Magnetic moments of LiFeSO4 (Cmcm)

The starting structure is that of LiFePO4 (Cmcm), with P replaced by S.

Method
VASP relaxed the atoms and the lattice in PBE+U, with PBE PAW potentials (Li_sv, O, S, Fe_pv), a 520 eV cutoff, Gaussian smearing of 0.05 eV, U = 5.3 eV on Fe d and 4×4×3 k-points along the computed cell's own vectors. r2SCAN was run once at that geometry, with no U, from the same starting spins. The spins are collinear and spin–orbit coupling is left out, so no moment has an orbital part. An atom's moment is the part within a sphere round it, so the atoms' moments needn't add up to the cell's. In a test, such moments on V to Ni lay typically 0.2 to 0.4 μB from measured ordered moments. In a test, a search of spin orders like the one below ended with antiparallel spins for three in four known antiferromagnets, and with parallel ones for seven in eight ferromagnets.

Computing times, on virtual CPUs of a shared server
Method | k-points | Work | Runs | Total CPU time
PBE+U (VASP) | 4×4×3 | 1 cell of 28 atoms, relaxed | 12 | 4.4 h
r2SCAN (VASP) | 4×4×3 | 1 cell of 28 atoms, fixed geometry | 1 | 75 min
A total includes any relaxation, mostly from another method's geometry, and further runs for band edges, spin states, other properties or references, whose cells and meshes can differ.

A machine-learned potential finds that the relaxed structure, once disturbed, distorts and gains about 45 meV per atom or more. The PBE+U formation energy is against the pure elements, each relaxed by the same method but with no U on Fe. It includes the fitted corrections of Wang et al. (2021) that the Materials Project uses: −0.687 eV for each O and −2.256 eV for each Fe. In a test on known compounds, such values lay typically 0.05 eV per atom from measured enthalpies, and over 0.18 in one case of ten. It doesn't show whether the crystal is stable against other compounds.

Structure
The crystal is orthorhombic (Cmcm). Its 28-atom cell in extended XYZ format, in Å:
28
Lattice="6.0411 0 0 0 0 6.0624 0 -8.6809 0" pbc="T T T"
Li 3.021 -2.954 1.516
Li 3.021 -5.727 4.547
Li 0 -7.294 1.516
Li 0 -1.387 4.547
O 3.021 -6.433 0.3
O 3.021 -6.433 2.732
O 3.021 -2.248 3.331
O 3.021 -2.248 5.763
O 4.841 -0.324 1.516
O 1.2 -0.324 1.516
O 1.2 -8.357 4.547
O 4.841 -8.357 4.547
O 0 -2.093 0.3
O 0 -2.093 2.732
O 0 -6.588 3.331
O 0 -6.588 5.763
O 1.82 -4.664 1.516
O 4.221 -4.664 1.516
O 4.221 -4.017 4.547
O 1.82 -4.017 4.547
S 3.021 -5.572 1.516
S 3.021 -3.109 4.547
S 0 -1.231 1.516
S 0 -7.45 4.547
Fe 3.021 0 0
Fe 3.021 0 3.031
Fe 0 -4.34 0
Fe 0 -4.34 3.031

Spin moments in μB, in the same order of atoms:
PBE+U: 0.00 0.00 0.00 0.00 0.00 0.00 0.00 0.00 0.00 0.00 0.00 0.00 0.00 0.00 0.00 0.00 0.00 0.00 0.00 0.00 0.00 0.00 0.00 0.00 2.92 −2.92 −2.92 2.92
r2SCAN: 0.00 0.00 0.00 0.00 0.01 −0.01 −0.01 0.01 0.00 0.00 0.00 0.00 −0.01 0.01 0.01 −0.01 0.00 0.00 0.00 0.00 0.00 0.00 0.00 0.00 2.99 −2.99 −2.99 2.99

Results
Property | Method and value
Net spin moment of the 28-atom cell | PBE+U gives 0.00 μB, r2SCAN gives 0.01 μB
Formation energy | PBE+U gives −1.626 eV/atom
Volume | PBE+U gives 11.35 Å³ per atom

In PBE+U the state given has antiparallel spins that cancel, and a gap at the computed k-points. Its spins started with sizes of 5 μB on Fe. The cell was doubled to hold this order. The crystal was first relaxed from a start with parallel spins, and two other patterns of signs were then tried at that geometry. The lower lay 10 meV per atom of Fe below the first state, so it was relaxed in its turn and is the one given. The first had parallel spins, with a net moment of 12.04 μB for this cell. So small a difference leaves the true order open. The relaxation kept the symmetry of the atoms and their starting spins. Any distortions of under 0.02 Å were then averaged out.